Relaxed structures: Sn5Cd3O8

Biaxial strain was applied to Sn5Cd3O8 in the (001) plane. Positive strain is tensile. Indices refer to the conventional cell of the ordered crystal (Cm). The atoms and the rest of the lattice relaxed, so that the only stress is the imposed one.

Sn5Cd3O8 (Cm), -1.2% biaxial strain in the (001) plane, relaxed in rVV10:
{"group": "Cm", "cell": {"a": 23.229, "b": 3.957, "c": 6.391, "beta": 93.33}, "sites": [["Cd", "2a", 0.125, 0, 0.3806], ["Cd", "2a", 0.2391, 0, 0.4969], ["Cd", "2a", 0.4872, 0.5, 0.6823], ["O", "2a", 0.0101, 0.5, 0.8663], ["O", "2a", 0.0841, 0, 0.7046], ["O", "2a", 0.0884, 0.5, 0.2181], ["O", "2a", 0.2745, 0.5, 0.6768], ["O", "2a", 0.3082, 0, 0.9764], ["O", "2a", 0.3442, 0, 0.4932], ["O", "2a", 0.3512, 0.5, 0.2467], ["O", "2a", 0.4975, 0.5, 0.3141], ["Sn", "2a", 0.0004, 0.5, 0.1865], ["Sn", "2a", 0.1094, 0.5, 0.8597], ["Sn", "2a", 0.26, 0.5, 0.0099], ["Sn", "2a", 0.361, 0.5, 0.6162], ["Sn", "2a", 0.3767, 0, 0.1885]]}

Sn5Cd3O8 (Cm), +1.2% biaxial strain in the (001) plane, relaxed in rVV10:
{"group": "Cm", "cell": {"a": 23.792, "b": 4.054, "c": 6.155, "beta": 96.42}, "sites": [["Cd", "2a", 0.1259, 0, 0.4057], ["Cd", "2a", 0.2413, 0, 0.4897], ["Cd", "2a", 0.4888, 0.5, 0.679], ["O", "2a", 0.0095, 0.5, 0.8591], ["O", "2a", 0.0842, 0, 0.7259], ["O", "2a", 0.0856, 0.5, 0.2452], ["O", "2a", 0.2782, 0.5, 0.6607], ["O", "2a", 0.3034, 0, 0.9729], ["O", "2a", 0.3457, 0, 0.4871], ["O", "2a", 0.3523, 0.5, 0.231], ["O", "2a", 0.4938, 0.5, 0.3013], ["Sn", "2a", 0.1082, 0.5, 0.8837], ["Sn", "2a", 0.2616, 0.5, 0.001], ["Sn", "2a", 0.3627, 0.5, 0.6092], ["Sn", "2a", 0.3764, 0, 0.1779], ["Sn", "2a", 0.4992, 0, 0.1877]]}

Sn5Cd3O8 (Cm), +2.4% biaxial strain in the (001) plane, relaxed in rVV10:
{"group": "Cm", "cell": {"a": 24.08, "b": 4.102, "c": 6.034, "beta": 98.13}, "sites": [["Cd", "2a", 0.0101, 0, 0.3226], ["Cd", "2a", 0.2575, 0.5, 0.5115], ["Cd", "2a", 0.3731, 0.5, 0.5784], ["O", "2a", 0.0082, 0, 0.7071], ["O", "2a", 0.148, 0, 0.7795], ["O", "2a", 0.1529, 0.5, 0.5164], ["O", "2a", 0.1997, 0.5, 0.0308], ["O", "2a", 0.2195, 0, 0.3486], ["O", "2a", 0.4154, 0.5, 0.2608], ["O", "2a", 0.4156, 0, 0.739], ["O", "2a", 0.4908, 0, 0.1446], ["Sn", "2a", 0.0015, 0.5, 0.8113], ["Sn", "2a", 0.1243, 0.5, 0.8302], ["Sn", "2a", 0.1359, 0, 0.3947], ["Sn", "2a", 0.238, 0, 0.0056], ["Sn", "2a", 0.3924, 0, 0.1019]]}

Sn5Cd3O8 (Cm), +2.4% biaxial strain in the (001) plane, other dimensions held, relaxed in rVV10:
{"group": "Cm", "cell": {"a": 24.073, "b": 4.102, "c": 6.274, "beta": 94.91}, "sites": [["Cd", "2a", 0.1252, 0, 0.4054], ["Cd", "2a", 0.2405, 0, 0.4963], ["Cd", "2a", 0.4887, 0.5, 0.6815], ["O", "2a", 0.0093, 0.5, 0.8667], ["O", "2a", 0.0825, 0, 0.7226], ["O", "2a", 0.0849, 0.5, 0.2423], ["O", "2a", 0.2791, 0.5, 0.6621], ["O", "2a", 0.3064, 0, 0.975], ["O", "2a", 0.3451, 0, 0.4823], ["O", "2a", 0.3528, 0.5, 0.2291], ["O", "2a", 0.4939, 0.5, 0.3056], ["Sn", "2a", 0.1054, 0.5, 0.879], ["Sn", "2a", 0.2647, 0.5, 0.9993], ["Sn", "2a", 0.3623, 0.5, 0.5981], ["Sn", "2a", 0.3767, 0, 0.1789], ["Sn", "2a", 0.4995, 0, 0.1927]]}
